Relaxed structures: Ga4AsP3

In Ga4AsP3, every Ga atom was replaced by Al or In. Each began in the structure of Ga4AsP3, and the atoms and the lattice relaxed within its symmetry.

Al4AsP3 (P-43m), held on the lattice of Ga4AsP3, relaxed in PBE (VASP):
{"group": "P-43m", "cell": {"a": 5.563}, "sites": [["Al", "4e", 0.2455, 0.2455, 0.7545], ["As", "1b", 0.5, 0.5, 0.5], ["P", "3d", 0, 0, 0.5]]}
